Relaxed structures: YAsSe

Films of YAsSe with (010) faces were cut to different thicknesses. Each has the bulk's composition, and bare surfaces. The in-plane lattice was held at the bulk's, and all atoms relaxed.

YAsSe (Pnma), relaxed in PBEsol (our DFT code):
{"group": "Pnma", "cell": {"a": 17.302, "b": 3.858, "c": 3.881}, "sites": [["As", "4c", 0.0014, 0.25, 0.7177], ["Se", "4c", 0.188, 0.75, 0.7383], ["Y", "4c", 0.1393, 0.25, 0.2364]]}

YAsSe (Pnma), relaxed in r2SCAN (GPAW):
{"group": "Pnma", "cell": {"a": 17.526, "b": 3.899, "c": 3.94}, "sites": [["As", "4c", 0.0021, 0.25, 0.7086], ["Se", "4c", 0.1874, 0.75, 0.7378], ["Y", "4c", 0.14, 0.25, 0.2351]]}

The (010) surface of YAsSe (Pnma), 3.9 Å film, relaxed in PBEsol (our DFT code):
12
Lattice="3.8811 0 0 0 17.3022 0 0 0 14.929" pbc="T T F"
Se 0.97 4.722 5.824
Se 0.97 13.373 5.824
As 2.911 0.252 6.65
As 2.911 8.903 6.65
Y 2.911 6.012 7.234
Y 2.911 14.664 7.234
Y 0.97 2.639 7.695
Y 0.97 11.29 7.695
As 0.97 8.399 8.279
As 0.97 17.05 8.279
Se 2.911 3.929 9.105
Se 2.911 12.581 9.105

The (010) surface of YAsSe (Pnma), 3.9 Å film, relaxed in r2SCAN (GPAW):
12
Lattice="3.9398 0 0 0 17.5258 0 0 0 14.929" pbc="T T F"
Se 0.985 4.792 5.829
Se 0.985 13.555 5.829
As 2.955 0.246 6.651
As 2.955 9.009 6.651
Y 2.955 6.091 7.222
Y 2.955 14.854 7.222
Y 0.985 2.672 7.707
Y 0.985 11.435 7.707
As 0.985 8.517 8.278
As 0.985 17.28 8.278
Se 2.955 3.971 9.1
Se 2.955 12.734 9.1

The (010) surface of YAsSe (Pnma), 5.8 Å film, relaxed in PBEsol (our DFT code):
18
Lattice="3.8811 0 0 0 17.3022 0 0 0 16.858" pbc="T T F"
Se 0.975 5.265 6.402
Se 0.966 13.916 6.402
As 2.899 0.135 6.535
As 2.923 8.786 6.535
Y 0.959 2.443 6.632
Y 0.982 11.094 6.632
As 0.964 0.059 8.429
Se 2.898 3.257 8.429
Y 2.916 6.134 8.429
As 0.977 8.71 8.429
Se 2.923 11.908 8.429
Y 2.905 14.785 8.429
Y 0.959 2.443 10.226
Y 0.982 11.094 10.226
As 2.899 0.135 10.323
As 2.923 8.786 10.323
Se 0.975 5.265 10.456
Se 0.966 13.916 10.456

The (010) surface of YAsSe (Pnma), 5.8 Å film, relaxed in r2SCAN (GPAW):
18
Lattice="3.9398 0 0 0 17.5258 0 0 0 16.858" pbc="T T F"
Se 1.017 5.302 6.407
Se 0.952 14.065 6.407
As 2.869 0.22 6.585
Y 0.897 2.51 6.601
As 3.041 8.983 6.585
Y 1.073 11.273 6.601
As 0.926 0.013 8.429
Se 2.863 3.257 8.429
Y 2.993 6.125 8.429
As 1.044 8.776 8.429
Se 3.046 12.02 8.429
Y 2.916 14.888 8.429
As 2.869 0.22 10.273
Y 0.897 2.51 10.257
As 3.041 8.983 10.273
Y 1.073 11.273 10.257
Se 1.017 5.302 10.452
Se 0.952 14.065 10.452

The (010) surface of YAsSe (Pnma), 7.7 Å film, relaxed in PBEsol (our DFT code):
24
Lattice="3.8811 0 0 0 17.3022 0 0 0 18.7871" pbc="T T F"
Se 0.97 5.045 6.068
Se 0.97 13.696 6.068
As 2.911 0.087 6.567
As 2.911 8.738 6.567
Y 0.97 2.476 6.993
Y 0.97 11.127 6.993
Y 2.911 6.02 7.838
Y 2.911 14.672 7.838
As 0.97 8.5 8.224
As 0.97 17.151 8.224
Se 2.911 3.164 8.78
Se 2.911 11.815 8.78
Se 0.97 5.487 10.007
Se 0.97 14.138 10.007
As 2.911 0.151 10.563
As 2.911 8.803 10.563
Y 0.97 2.631 10.949
Y 0.97 11.282 10.949
Y 2.911 6.175 11.794
Y 2.911 14.826 11.794
As 0.97 8.564 12.22
As 0.97 17.215 12.22
Se 2.911 3.606 12.719
Se 2.911 12.257 12.719

The (010) surface of YAsSe (Pnma), 7.7 Å film, relaxed in r2SCAN (GPAW):
24
Lattice="3.9398 0 0 0 17.5258 0 0 0 18.7871" pbc="T T F"
Se 0.985 5.002 6.005
Se 0.985 13.765 6.005
As 2.955 0.018 6.442
As 2.955 8.781 6.442
Y 0.985 2.429 6.994
Y 0.985 11.191 6.994
Y 2.955 6.013 7.736
Y 2.955 14.776 7.736
As 0.985 8.533 8.087
As 0.985 17.296 8.087
Se 2.955 3.161 8.779
Se 2.955 11.924 8.779
Se 0.985 5.602 10.008
Se 0.985 14.365 10.008
As 2.955 0.23 10.7
As 2.955 8.992 10.7
Y 0.985 2.75 11.051
Y 0.985 11.513 11.051
Y 2.955 6.334 11.793
Y 2.955 15.097 11.793
As 0.985 8.745 12.345
As 0.985 17.508 12.345
Se 2.955 3.761 12.782
Se 2.955 12.524 12.782

The (010) surface of YAsSe (Pnma), 9.6 Å film, relaxed in PBEsol (our DFT code):
30
Lattice="3.8811 0 0 0 17.3022 0 0 0 20.7161" pbc="T T F"
Se 0.97 5.277 6.367
Se 0.97 13.928 6.367
As 2.911 0.222 6.538
As 2.911 8.873 6.538
Y 0.97 2.541 6.753
Y 0.97 11.192 6.753
Y 2.911 6.185 8.241
Y 2.911 14.836 8.241
As 0.97 8.623 8.299
As 0.97 17.274 8.299
Se 2.911 3.248 8.577
Se 2.911 11.9 8.577
Y 0.97 2.212 10.358
Se 0.97 5.459 10.358
As 2.911 8.526 10.358
Y 0.97 10.863 10.358
Se 0.97 14.11 10.358
As 2.911 17.177 10.358
Se 2.911 3.248 12.139
Se 2.911 11.9 12.139
As 0.97 8.623 12.417
As 0.97 17.274 12.417
Y 2.911 6.185 12.475
Y 2.911 14.836 12.475
Y 0.97 2.541 13.963
Y 0.97 11.192 13.963
As 2.911 0.222 14.178
As 2.911 8.873 14.178
Se 0.97 5.277 14.349
Se 0.97 13.928 14.349

The (010) surface of YAsSe (Pnma), 9.6 Å film, relaxed in r2SCAN (GPAW):
30
Lattice="3.9398 0 0 0 17.5258 0 0 0 20.7161" pbc="T T F"
Se 0.985 5.331 6.316
Se 0.985 14.094 6.316
As 2.955 0.24 6.491
As 2.955 9.002 6.491
Y 0.985 2.591 6.73
Y 0.985 11.354 6.73
Y 2.955 6.242 8.203
Y 2.955 15.005 8.203
As 0.985 8.738 8.25
As 0.985 17.5 8.25
Se 2.955 3.279 8.562
Se 2.955 12.042 8.562
Y 0.985 2.23 10.358
Se 0.985 5.561 10.358
As 2.955 8.641 10.358
Y 0.985 10.993 10.358
Se 0.985 14.324 10.358
As 2.955 17.404 10.358
Se 2.955 3.279 12.154
Se 2.955 12.042 12.154
Y 2.955 6.242 12.513
As 0.985 8.738 12.466
Y 2.955 15.005 12.513
As 0.985 17.5 12.466
Y 0.985 2.591 13.986
Y 0.985 11.354 13.986
As 2.955 0.24 14.225
As 2.955 9.002 14.225
Se 0.985 5.331 14.401
Se 0.985 14.094 14.401
